Relaxed structures: Bi2O2Te

Films of Bi2O2Te with (101) faces were cut to different thicknesses. Each has the bulk's composition, and bare surfaces. The in-plane lattice was held at the bulk's, and all atoms relaxed.

The (101) surface of Bi2O2Te (I4/mmm), 3.8 Å film, relaxed in PBEsol (GPAW):
5
Lattice="3.9641 0 0 -1.9821 6.6086 0 0 0 15.633" pbc="T T F"
Bi 1.982 1.01 6.914
O 0 2.242 6.852
Te 1.982 5.419 7.817
Bi 0 3.22 8.719
O 1.982 1.987 8.781
